Relaxed structures: Mg3AgZn8

One point defect at a time was put into Mg3AgZn8: Mg vacancy (next to 3 Ag, 1 Mg and 12 Zn); Mg vacancy (next to 4 Mg and 12 Zn); Zn vacancy (site 2 of 4). The perfect cell has 36 atoms. Its lattice was held, and the atoms relaxed.

Mg3AgZn8 (P3m1), relaxed in r2SCAN (VASP):
{"group": "P3m1", "cell": {"a": 5.087, "c": 8.407}, "sites": [["Ag", "1b", "1/3", "2/3", 0.1236], ["Mg", "1a", 0, 0, 0.0004], ["Mg", "1a", 0, 0, 0.6236], ["Mg", "1b", "1/3", "2/3", 0.4926], ["Zn", "1c", "2/3", "1/3", 0.058], ["Zn", "1c", "2/3", "1/3", 0.5562], ["Zn", "3d", 0.0055, 0.5027, 0.8086], ["Zn", "3d", 0.3277, 0.1639, 0.3069]]}

Mg3AgZn8 (P3m1), relaxed in PBEsol (VASP):
{"group": "P3m1", "cell": {"a": 5.069, "c": 8.373}, "sites": [["Ag", "1c", "2/3", "1/3", 0.123], ["Mg", "1a", 0, 0, 0.0007], ["Mg", "1a", 0, 0, 0.6237], ["Mg", "1c", "2/3", "1/3", 0.4915], ["Zn", "1b", "1/3", "2/3", 0.0581], ["Zn", "1b", "1/3", "2/3", 0.5564], ["Zn", "3d", 0.1638, 0.3277, 0.3065], ["Zn", "3d", 0.5028, 0.0057, 0.8092]]}

Mg3AgZn8 (P3m1), relaxed in BEEF-vdW (VASP):
{"group": "P3m1", "cell": {"a": 5.218, "c": 8.563}, "sites": [["Ag", "1b", "1/3", "2/3", 0.1227], ["Mg", "1a", 0, 0, 0.6232], ["Mg", "1a", 0, 0, 0.9999], ["Mg", "1b", "1/3", "2/3", 0.4927], ["Zn", "1c", "2/3", "1/3", 0.058], ["Zn", "1c", "2/3", "1/3", 0.5568], ["Zn", "3d", 0.0068, 0.5034, 0.8081], ["Zn", "3d", 0.3264, 0.1632, 0.3077]]}

A neutral Mg vacancy (next to 3 Ag, 1 Mg and 12 Zn) in Mg3AgZn8 (P3m1), 36-atom cell, relaxed in r2SCAN (VASP):
{"group": "P31m", "cell": {"a": 8.811, "c": 8.407}, "sites": [["Ag", "3c", 0, 0.3328, 0.8791], ["Mg", "1a", 0, 0, 0.3633], ["Mg", "2b", "1/3", "2/3", 0.3768], ["Mg", "2b", "1/3", "2/3", 0.9998], ["Mg", "3c", 0, 0.3323, 0.5092], ["Zn", "3c", 0, 0.4977, 0.191], ["Zn", "3c", 0, 0.6676, 0.4428], ["Zn", "3c", 0, 0.6738, 0.9426], ["Zn", "3c", 0, 0.8377, 0.6948], ["Zn", "6d", 0.1636, 0.3335, 0.1896], ["Zn", "6d", 0.1702, 0.6692, 0.6944]]}

A neutral Mg vacancy (next to 3 Ag, 1 Mg and 12 Zn) in Mg3AgZn8 (P3m1), 36-atom cell, relaxed in PBEsol (VASP):
{"group": "P31m", "cell": {"a": 8.78, "c": 8.373}, "sites": [["Ag", "3c", 0, 0.667, 0.8796], ["Mg", "1a", 0, 0, 0.3616], ["Mg", "2b", "1/3", "2/3", 0.3765], ["Mg", "2b", "1/3", "2/3", 0.9992], ["Mg", "3c", 0, 0.6679, 0.5102], ["Zn", "3c", 0, 0.1622, 0.6962], ["Zn", "3c", 0, 0.3267, 0.9425], ["Zn", "3c", 0, 0.3323, 0.4427], ["Zn", "3c", 0, 0.5026, 0.1903], ["Zn", "6d", 0.1635, 0.83, 0.1891], ["Zn", "6d", 0.1701, 0.501, 0.6946]]}

A neutral Mg vacancy (next to 3 Ag, 1 Mg and 12 Zn) in Mg3AgZn8 (P3m1), 36-atom cell, relaxed in BEEF-vdW (VASP):
{"group": "P31m", "cell": {"a": 9.037, "c": 8.563}, "sites": [["Ag", "3c", 0, 0.6655, 0.1209], ["Mg", "1a", 0, 0, 0.6374], ["Mg", "2b", "1/3", "2/3", 0.6233], ["Mg", "2b", "1/3", "2/3", 0.9992], ["Mg", "3c", 0, 0.6672, 0.4913], ["Zn", "3c", 0, 0.1616, 0.3056], ["Zn", "3c", 0, 0.3278, 0.0573], ["Zn", "3c", 0, 0.3318, 0.5572], ["Zn", "3c", 0, 0.5036, 0.8078], ["Zn", "6d", 0.163, 0.8297, 0.8094], ["Zn", "6d", 0.1713, 0.5012, 0.307]]}

A neutral Mg vacancy (next to 4 Mg and 12 Zn) in Mg3AgZn8 (P3m1), 36-atom cell, relaxed in r2SCAN (VASP):
{"group": "P31m", "cell": {"a": 8.811, "c": 8.407}, "sites": [["Ag", "3c", 0, 0.3324, 0.8768], ["Mg", "1a", 0, 0, 0.0142], ["Mg", "2b", "1/3", "2/3", 0.3773], ["Mg", "2b", "1/3", "2/3", 0.9994], ["Mg", "3c", 0, 0.3197, 0.5018], ["Zn", "3c", 0, 0.495, 0.1893], ["Zn", "3c", 0, 0.664, 0.4424], ["Zn", "3c", 0, 0.6673, 0.9425], ["Zn", "3c", 0, 0.8367, 0.694], ["Zn", "6d", 0.1645, 0.3317, 0.1937], ["Zn", "6d", 0.1694, 0.6671, 0.692]]}

A neutral Mg vacancy (next to 4 Mg and 12 Zn) in Mg3AgZn8 (P3m1), 36-atom cell, relaxed in PBEsol (VASP):
{"group": "P31m", "cell": {"a": 8.78, "c": 8.373}, "sites": [["Ag", "3c", 0, 0.6675, 0.8772], ["Mg", "1a", 0, 0, 0.0146], ["Mg", "2b", "1/3", "2/3", 0.377], ["Mg", "2b", "1/3", "2/3", 0.9989], ["Mg", "3c", 0, 0.6818, 0.5023], ["Zn", "3c", 0, 0.1634, 0.6949], ["Zn", "3c", 0, 0.3325, 0.9423], ["Zn", "3c", 0, 0.3363, 0.4422], ["Zn", "3c", 0, 0.5049, 0.1886], ["Zn", "6d", 0.1643, 0.8325, 0.1934], ["Zn", "6d", 0.1688, 0.5031, 0.6922]]}

A neutral Mg vacancy (next to 4 Mg and 12 Zn) in Mg3AgZn8 (P3m1), 36-atom cell, relaxed in BEEF-vdW (VASP):
{"group": "P31m", "cell": {"a": 9.037, "c": 8.563}, "sites": [["Ag", "3c", 0, 0.6672, 0.1228], ["Mg", "1a", 0, 0, 0.9861], ["Mg", "2b", "1/3", "2/3", 0.6235], ["Mg", "2b", "1/3", "2/3", 0.9992], ["Mg", "3c", 0, 0.6776, 0.4966], ["Zn", "3c", 0, 0.1626, 0.3087], ["Zn", "3c", 0, 0.3313, 0.0578], ["Zn", "3c", 0, 0.337, 0.5579], ["Zn", "3c", 0, 0.5053, 0.8105], ["Zn", "6d", 0.163, 0.8322, 0.8057], ["Zn", "6d", 0.1696, 0.5038, 0.3082]]}

A neutral Zn vacancy (site 2 of 4) in Mg3AgZn8 (P3m1), 36-atom cell, relaxed in r2SCAN (VASP) (doubtful: the result may have an error that comes from the set-up or the analysis):
{"group": "P31m", "cell": {"a": 8.811, "c": 8.407}, "sites": [["Ag", "3c", 0, 0.6637, 0.8763], ["Mg", "3c", 0, 0.3306, 0.376], ["Mg", "3c", 0, 0.3315, 0.9997], ["Mg", "3c", 0, 0.6687, 0.5098], ["Zn", "1a", 0, 0, 0.4432], ["Zn", "2b", "1/3", "2/3", 0.4431], ["Zn", "2b", "1/3", "2/3", 0.9417], ["Zn", "3c", 0, 0.1646, 0.7063], ["Zn", "3c", 0, 0.8343, 0.1784], ["Zn", "6d", 0.1642, 0.6693, 0.1909], ["Zn", "6d", 0.1648, 0.4938, 0.6931]]}

A neutral Zn vacancy (site 2 of 4) in Mg3AgZn8 (P3m1), 36-atom cell, relaxed in PBEsol (VASP) (doubtful: the result may have an error that comes from the set-up or the analysis):
{"group": "P31m", "cell": {"a": 8.78, "c": 8.373}, "sites": [["Ag", "3c", 0, 0.3375, 0.8766], ["Mg", "3c", 0, 0.3312, 0.5107], ["Mg", "3c", 0, 0.669, 0.9994], ["Mg", "3c", 0, 0.6696, 0.376], ["Zn", "1a", 0, 0, 0.4429], ["Zn", "2b", "1/3", "2/3", 0.4429], ["Zn", "2b", "1/3", "2/3", 0.9415], ["Zn", "3c", 0, 0.1656, 0.176], ["Zn", "3c", 0, 0.8357, 0.7085], ["Zn", "6d", 0.164, 0.495, 0.1906], ["Zn", "6d", 0.1648, 0.671, 0.6932]]}

A neutral Zn vacancy (site 2 of 4) in Mg3AgZn8 (P3m1), 36-atom cell, relaxed in BEEF-vdW (VASP) (doubtful: the result may have an error that comes from the set-up or the analysis):
{"group": "P31m", "cell": {"a": 9.037, "c": 8.563}, "sites": [["Ag", "3c", 0, 0.336, 0.1236], ["Mg", "3c", 0, 0.3309, 0.4913], ["Mg", "3c", 0, 0.6658, 0.9985], ["Mg", "3c", 0, 0.6696, 0.623], ["Zn", "1a", 0, 0, 0.5571], ["Zn", "2b", "1/3", "2/3", 0.0582], ["Zn", "2b", "1/3", "2/3", 0.5573], ["Zn", "3c", 0, 0.1649, 0.8271], ["Zn", "3c", 0, 0.8359, 0.2893], ["Zn", "6d", 0.1636, 0.4936, 0.8078], ["Zn", "6d", 0.1639, 0.6708, 0.3083]]}
